Relaxed structures: Cd3Hg2Te5

Hydrostatic pressure was applied to Cd3Hg2Te5. The atoms and the lattice relaxed at each pressure.

Cd3Hg2Te5 (R3m), at 0.5 GPa, relaxed in PBE (VASP):
{"group": "R3m", "cell": {"a": 4.674, "c": 57.091}, "sites": [["Cd", "3a", 0, 0, 0.2001], ["Cd", "3a", 0, 0, 0.4001], ["Cd", "3a", 0, 0, 0.6], ["Hg", "3a", 0, 0, 0.8001], ["Hg", "3a", 0, 0, 0], ["Te", "3a", 0, 0, 0.1501], ["Te", "3a", 0, 0, 0.3501], ["Te", "3a", 0, 0, 0.5499], ["Te", "3a", 0, 0, 0.7498], ["Te", "3a", 0, 0, 0.9497]]}

Cd3Hg2Te5 (R3m), at 0.5 GPa, relaxed in r2SCAN (VASP):
{"group": "R3m", "cell": {"a": 4.629, "c": 56.545}, "sites": [["Cd", "3a", 0, 0, 0.3999], ["Cd", "3a", 0, 0, 0.5999], ["Cd", "3a", 0, 0, 0.7999], ["Hg", "3a", 0, 0, 0], ["Hg", "3a", 0, 0, 0.2], ["Te", "3a", 0, 0, 0.0502], ["Te", "3a", 0, 0, 0.2502], ["Te", "3a", 0, 0, 0.45], ["Te", "3a", 0, 0, 0.6499], ["Te", "3a", 0, 0, 0.8499]]}

Cd3Hg2Te5 (R3m), at 1 GPa, relaxed in PBE (VASP):
{"group": "R3m", "cell": {"a": 4.654, "c": 56.839}, "sites": [["Cd", "3a", 0, 0, 0.4], ["Cd", "3a", 0, 0, 0.5999], ["Cd", "3a", 0, 0, 0.7999], ["Hg", "3a", 0, 0, 0], ["Hg", "3a", 0, 0, 0.1999], ["Te", "3a", 0, 0, 0.0503], ["Te", "3a", 0, 0, 0.2502], ["Te", "3a", 0, 0, 0.4501], ["Te", "3a", 0, 0, 0.6499], ["Te", "3a", 0, 0, 0.8499]]}

Cd3Hg2Te5 (R3m), at 1 GPa, relaxed in r2SCAN (VASP):
{"group": "R3m", "cell": {"a": 4.611, "c": 56.327}, "sites": [["Cd", "3a", 0, 0, 0.3999], ["Cd", "3a", 0, 0, 0.5999], ["Cd", "3a", 0, 0, 0.7998], ["Hg", "3a", 0, 0, 0], ["Hg", "3a", 0, 0, 0.2], ["Te", "3a", 0, 0, 0.0502], ["Te", "3a", 0, 0, 0.2502], ["Te", "3a", 0, 0, 0.45], ["Te", "3a", 0, 0, 0.65], ["Te", "3a", 0, 0, 0.8499]]}

Cd3Hg2Te5 (R3m), at 1.5 GPa, relaxed in PBE (VASP):
{"group": "R3m", "cell": {"a": 4.636, "c": 56.607}, "sites": [["Cd", "3a", 0, 0, 0.4], ["Cd", "3a", 0, 0, 0.5999], ["Cd", "3a", 0, 0, 0.7999], ["Hg", "3a", 0, 0, 0], ["Hg", "3a", 0, 0, 0.1999], ["Te", "3a", 0, 0, 0.0503], ["Te", "3a", 0, 0, 0.2502], ["Te", "3a", 0, 0, 0.4501], ["Te", "3a", 0, 0, 0.6499], ["Te", "3a", 0, 0, 0.8499]]}

Cd3Hg2Te5 (R3m), at 1.5 GPa, relaxed in r2SCAN (VASP):
{"group": "R3m", "cell": {"a": 4.595, "c": 56.119}, "sites": [["Cd", "3a", 0, 0, 0.2002], ["Cd", "3a", 0, 0, 0.4001], ["Cd", "3a", 0, 0, 0.6001], ["Hg", "3a", 0, 0, 0.8], ["Hg", "3a", 0, 0, 0.9999], ["Te", "3a", 0, 0, 0.1501], ["Te", "3a", 0, 0, 0.35], ["Te", "3a", 0, 0, 0.55], ["Te", "3a", 0, 0, 0.7498], ["Te", "3a", 0, 0, 0.9498]]}
